Relaxed structures: La5Ag4Cu

Films of La5Ag4Cu with (110) faces were cut to different thicknesses. Each has the bulk's composition, and bare surfaces. The in-plane lattice was held at the bulk's, and all atoms relaxed.

La5Ag4Cu (P4/mmm), relaxed in PBEsol:
{"group": "P4/mmm", "cell": {"a": 3.681, "c": 18.949}, "sites": [["Ag", "2h", 0.5, 0.5, 0.1019], ["Ag", "2h", 0.5, 0.5, 0.3064], ["Cu", "1d", 0.5, 0.5, 0.5], ["La", "1a", 0, 0, 0], ["La", "2g", 0, 0, 0.2044], ["La", "2g", 0, 0, 0.4096]]}

La5Ag4Cu (P4/mmm), relaxed in r2SCAN+rVV10:
{"group": "P4/mmm", "cell": {"a": 3.726, "c": 19.066}, "sites": [["Ag", "2h", 0.5, 0.5, 0.1016], ["Ag", "2h", 0.5, 0.5, 0.3056], ["Cu", "1d", 0.5, 0.5, 0.5], ["La", "1a", 0, 0, 0], ["La", "2g", 0, 0, 0.2039], ["La", "2g", 0, 0, 0.4093]]}

The (110) surface of La5Ag4Cu (P4/mmm), 5.2 Å film, relaxed in r2SCAN:
20
Lattice="19.1909 0 0 0 5.306 0 0 0 15.6032" pbc="T T F"
La 3.83 2.653 6.344
La 15.361 2.653 6.344
La 0 2.653 6.354
La 7.803 2.653 6.443
La 11.388 2.653 6.443
Ag 1.933 0 6.851
Ag 5.748 0 6.893
Ag 13.443 0 6.893
Ag 17.258 0 6.851
Cu 9.595 0 6.955
Cu 9.595 2.653 8.648
Ag 5.748 2.653 8.71
Ag 13.443 2.653 8.71
Ag 1.933 2.653 8.752
Ag 17.258 2.653 8.752
La 0 0 9.249
La 7.803 0 9.16
La 11.388 0 9.16
La 3.83 0 9.259
La 15.361 0 9.259

The (110) surface of La5Ag4Cu (P4/mmm), 5.2 Å film, relaxed in PBEsol:
20
Lattice="18.9489 0 0 0 5.2063 0 0 0 15.6032" pbc="T T F"
La 0 2.603 6.348
La 3.807 2.603 6.322
La 15.142 2.603 6.322
La 7.699 2.603 6.423
La 11.25 2.603 6.423
Ag 1.928 0 6.906
Ag 5.68 0 6.924
Ag 13.269 0 6.924
Ag 17.021 0 6.906
Cu 9.474 0 6.983
Cu 9.474 2.603 8.62
Ag 1.928 2.603 8.697
Ag 5.68 2.603 8.679
Ag 13.269 2.603 8.679
Ag 17.021 2.603 8.697
La 7.699 0 9.18
La 11.25 0 9.18
La 0 0 9.255
La 3.807 0 9.281
La 15.142 0 9.281

The (110) surface of La5Ag4Cu (P4/mmm), 7.8 Å film, relaxed in r2SCAN:
30
Lattice="19.1909 0 0 0 5.306 0 0 0 18.2063" pbc="T T F"
La 0 2.653 6.39
La 3.863 2.653 6.389
La 15.328 2.653 6.389
La 7.83 2.653 6.52
La 11.36 2.653 6.52
Ag 1.941 0 6.648
Ag 17.25 0 6.648
Ag 5.813 0 6.682
Ag 13.378 0 6.682
Cu 9.595 0 6.779
La 0 0 9.103
La 3.868 0 9.103
La 7.817 0 9.103
La 11.374 0 9.103
La 15.323 0 9.103
Ag 1.927 2.653 9.103
Ag 5.76 2.653 9.103
Cu 9.595 2.653 9.103
Ag 13.431 2.653 9.103
Ag 17.264 2.653 9.103
Cu 9.595 0 11.427
Ag 5.813 0 11.524
Ag 13.378 0 11.524
Ag 1.941 0 11.558
Ag 17.25 0 11.558
La 7.83 2.653 11.686
La 11.36 2.653 11.686
La 0 2.653 11.816
La 3.863 2.653 11.817
La 15.328 2.653 11.817

The (110) surface of La5Ag4Cu (P4/mmm), 7.8 Å film, relaxed in PBEsol:
30
Lattice="18.9489 0 0 0 5.2063 0 0 0 18.2063" pbc="T T F"
La 0 2.603 6.419
La 3.822 2.603 6.417
La 15.127 2.603 6.417
La 7.744 2.603 6.538
La 11.205 2.603 6.538
Ag 1.924 0 6.691
Ag 5.746 0 6.725
Ag 13.202 0 6.725
Ag 17.025 0 6.691
Cu 9.474 0 6.799
La 0 0 9.103
La 3.822 0 9.103
La 7.723 0 9.103
La 11.226 0 9.103
La 15.127 0 9.103
Ag 1.906 2.603 9.103
Ag 5.7 2.603 9.103
Cu 9.474 2.603 9.103
Ag 13.249 2.603 9.103
Ag 17.043 2.603 9.103
Cu 9.474 0 11.407
Ag 1.924 0 11.515
Ag 5.746 0 11.481
Ag 13.202 0 11.481
Ag 17.025 0 11.515
La 7.744 2.603 11.668
La 11.205 2.603 11.668
La 0 2.603 11.787
La 3.822 2.603 11.79
La 15.127 2.603 11.79

The (110) surface of La5Ag4Cu (P4/mmm), 10.4 Å film, relaxed in r2SCAN:
40
Lattice="19.1909 0 0 0 5.306 0 0 0 20.8095" pbc="T T F"
La 0 2.653 6.241
La 3.874 2.653 6.278
La 15.317 2.653 6.278
La 7.835 2.653 6.429
La 11.356 2.653 6.429
Ag 1.94 0 6.736
Ag 17.251 0 6.736
Ag 5.822 0 6.814
Ag 13.369 0 6.814
Cu 9.595 0 6.911
Ag 1.923 2.653 8.717
Ag 17.268 2.653 8.717
Ag 5.764 2.653 8.775
Cu 9.595 2.653 8.765
Ag 13.426 2.653 8.775
La 0 0 9.239
La 3.848 0 9.242
La 15.343 0 9.242
La 7.821 0 9.277
La 11.37 0 9.277
La 7.821 2.653 11.532
La 11.37 2.653 11.532
La 0 2.653 11.571
La 3.848 2.653 11.568
La 15.343 2.653 11.568
Ag 5.764 0 12.035
Cu 9.595 0 12.044
Ag 13.426 0 12.035
Ag 1.923 0 12.092
Ag 17.268 0 12.092
Cu 9.595 2.653 13.899
Ag 5.822 2.653 13.995
Ag 13.369 2.653 13.995
Ag 1.94 2.653 14.073
Ag 17.251 2.653 14.073
La 7.835 0 14.38
La 11.356 0 14.38
La 3.874 0 14.532
La 15.317 0 14.532
La 0 0 14.569

The (110) surface of La5Ag4Cu (P4/mmm), 10.4 Å film, relaxed in PBEsol:
40
Lattice="18.9489 0 0 0 5.2063 0 0 0 20.8095" pbc="T T F"
La 0 2.603 6.311
La 3.832 2.603 6.339
La 15.117 2.603 6.339
La 7.734 2.603 6.481
La 11.214 2.603 6.481
Ag 1.917 0 6.838
Ag 17.032 0 6.838
Ag 5.757 0 6.913
Ag 13.192 0 6.913
Cu 9.474 0 6.983
Ag 1.905 2.603 8.724
Ag 17.044 2.603 8.724
Ag 5.703 2.603 8.781
Cu 9.474 2.603 8.776
Ag 13.246 2.603 8.781
La 0 0 9.314
La 3.806 0 9.313
La 7.734 0 9.345
La 11.215 0 9.345
La 15.143 0 9.313
La 0 2.603 11.496
La 3.806 2.603 11.496
La 7.734 2.603 11.464
La 11.215 2.603 11.464
La 15.143 2.603 11.496
Ag 5.703 0 12.028
Cu 9.474 0 12.034
Ag 13.246 0 12.028
Ag 1.905 0 12.085
Ag 17.044 0 12.085
Cu 9.474 2.603 13.826
Ag 5.757 2.603 13.897
Ag 13.192 2.603 13.897
Ag 1.917 2.603 13.971
Ag 17.032 2.603 13.971
La 7.734 0 14.329
La 11.214 0 14.329
La 0 0 14.498
La 3.832 0 14.47
La 15.117 0 14.47

The (110) surface of La5Ag4Cu (P4/mmm), 10.4 Å film, relaxed in r2SCAN+rVV10:
40
Lattice="19.064 0 0 0 5.2701 0 0 0 20.8095" pbc="T T F"
La 0 2.635 6.24
La 3.85 2.635 6.282
La 15.214 2.635 6.282
La 7.779 2.635 6.429
La 11.285 2.635 6.429
Ag 1.926 0 6.772
Ag 17.138 0 6.772
Ag 5.783 0 6.852
Cu 9.532 0 6.938
Ag 13.281 0 6.852
Ag 1.907 2.635 8.708
Ag 17.157 2.635 8.708
Ag 5.73 2.635 8.771
Cu 9.532 2.635 8.756
Ag 13.334 2.635 8.771
La 0 0 9.268
La 3.82 0 9.273
La 7.772 0 9.305
La 11.292 0 9.305
La 15.244 0 9.273
La 0 2.635 11.541
La 3.82 2.635 11.537
La 7.772 2.635 11.505
La 11.292 2.635 11.505
La 15.244 2.635 11.537
Ag 5.73 0 12.038
Ag 13.334 0 12.038
Ag 1.907 0 12.101
Cu 9.532 0 12.053
Ag 17.157 0 12.101
Cu 9.532 2.635 13.872
Ag 1.926 2.635 14.037
Ag 5.783 2.635 13.958
Ag 13.281 2.635 13.958
Ag 17.138 2.635 14.037
La 7.779 0 14.38
La 11.285 0 14.38
La 3.85 0 14.528
La 15.214 0 14.528
La 0 0 14.57
